Ba4HfSnO8 (C2/m)

Ba4HfSnO8 was built from Ba4ZrSnO8 (C2/m; itself made from Ba2SnO4 by substitution) by replacing Zr by Hf.

Method
We optimised the atoms and lattice with plane-wave LDA in VASP, keeping the symmetry. We then ran the hybrid HSE06@PBE (GPAW) and r2SCAN (GPAW) on the result. For comparison we relaxed it with the machine-learned potential SevenNet-0.

Computing times, on virtual CPUs of a shared server
Method | k-points | One run
LDA (VASP) | 7×7×3 | not given
r2SCAN (GPAW) | 7×7×3 | 18 min on 8 CPUs
HSE06@PBE (GPAW) | 4×4×2 | 9.2 min on 8 CPUs
SevenNet-0 | n/a | under 1 s on 1 CPU
One run is the wall time to compute the 14-atom cell from scratch, at fixed geometry with those k-points, plus any analysis of its bands, orbitals and charges, which differs between methods.

Properties
Property | Method and value
Band gap (eV) | LDA gives 3.32, HSE06@PBE gives 5.04, r2SCAN gives 3.91
Formation energy (eV/atom) | LDA gives −3.137, SevenNet-0 gives −2.798
Volume per atom (Å³) | LDA gives 16.01, SevenNet-0 gives 17.10
Bulk modulus (GPa) | SevenNet-0 gives 97
Harmonic-mean electron mass (m_e) | LDA gives 0.491

In LDA the gap is indirect; the valence edge is mainly O p; the conduction edge is mainly Ba d.

Stability
At 0 K, SevenNet-0 finds no imaginary vibration at the zone centre.

Structure
data_Ba4HfSnO8
_symmetry_space_group_name_H-M 'C2/m'
_symmetry_Int_Tables_number 12
_cell_length_a 13.892
_cell_length_b 4.119
_cell_length_c 8.202
_cell_angle_alpha 90
_cell_angle_beta 107.19
_cell_angle_gamma 90
loop_
_atom_site_label
_atom_site_fract_x
_atom_site_fract_y
_atom_site_fract_z
O1 0.1561 0 0.5772
O2 0.1565 0 0.0793
O3 0 0.5 0
O4 0.0003 0 0.7511
O5 0 0.5 0.5
Hf1 0 0 0
Sn1 0 0 0.5
Ba1 0.6471 0 0.3239
Ba2 0.3534 0 0.1771

Hf has 6 O at 2.04 to 2.08 Å; Sn has 6 O at 2.06 to 2.07 Å.